Relaxed structures: LuB2

The outermost plane of Lu on both faces of a (11-20) film of LuB2 was replaced by Sc, Y or Zr. The film has 18 atoms in its cell. They relaxed, at the in-plane lattice that an earlier step gave it.

A (11-20) film of LuB2, about 10 Å thick, relaxed in PBEsol (VASP):
18
Lattice="5.5672 0 0 0 3.6492 0 0 0 21.0405" pbc="T T F"
Lu 2.784 0 6.344
B 0.825 1.825 6.698
B 4.742 1.825 6.698
Lu 0 0 8.136
B 1.884 1.825 8.095
B 3.683 1.825 8.095
Lu 2.784 0 9.703
B 0.921 1.825 9.725
B 4.646 1.825 9.725
Lu 0 0 11.337
B 1.862 1.825 11.316
B 3.705 1.825 11.316
Lu 2.784 0 12.904
B 0.9 1.825 12.946
B 4.668 1.825 12.946
B 1.958 1.825 14.342
B 3.609 1.825 14.342
Lu 0 0 14.696

A (11-20) film of LuB2, about 10 Å thick, with Sc for the outermost Lu, relaxed in PBEsol (VASP):
18
Lattice="5.5672 0 0 0 3.6492 0 0 0 21.3423" pbc="T T F"
Sc 2.784 0 6.648
B 0.825 1.825 6.863
B 4.742 1.825 6.863
B 1.889 1.825 8.241
B 3.678 1.825 8.241
Lu 0 0 8.279
Lu 2.784 0 9.859
B 0.921 1.825 9.878
B 4.646 1.825 9.878
Lu 0 0 11.483
B 1.862 1.825 11.464
B 3.705 1.825 11.464
Lu 2.784 0 13.064
B 0.894 1.825 13.101
B 4.673 1.825 13.101
B 1.958 1.825 14.479
B 3.609 1.825 14.479
Sc 0 0 14.695

A (11-20) film of LuB2, about 10 Å thick, with Y for the outermost Lu, relaxed in PBEsol (VASP):
18
Lattice="5.5672 0 0 0 3.6492 0 0 0 21.3423" pbc="T T F"
Y 2.784 0 6.417
B 0.819 1.825 6.862
B 4.749 1.825 6.862
B 1.886 1.825 8.242
B 3.682 1.825 8.242
Lu 0 0 8.3
Lu 2.784 0 9.847
B 0.922 1.825 9.878
B 4.645 1.825 9.878
Lu 0 0 11.495
B 1.862 1.825 11.464
B 3.705 1.825 11.464
Lu 2.784 0 13.042
B 0.898 1.825 13.1
B 4.669 1.825 13.1
B 1.965 1.825 14.48
B 3.602 1.825 14.48
Y 0 0 14.925

A (11-20) film of LuB2, about 10 Å thick, with Zr for the outermost Lu, relaxed in PBEsol (VASP):
18
Lattice="5.5672 0 0 0 3.6492 0 0 0 21.3423" pbc="T T F"
Zr 2.784 0 6.632
B 0.857 1.825 6.821
B 4.71 1.825 6.821
B 1.89 1.825 8.24
B 3.677 1.825 8.24
Lu 0 0 8.269
Lu 2.784 0 9.865
B 0.926 1.825 9.878
B 4.641 1.825 9.878
Lu 0 0 11.477
B 1.857 1.825 11.464
B 3.71 1.825 11.464
Lu 2.784 0 13.074
B 0.894 1.825 13.102
B 4.674 1.825 13.102
B 1.926 1.825 14.521
B 3.641 1.825 14.521
Zr 0 0 14.71
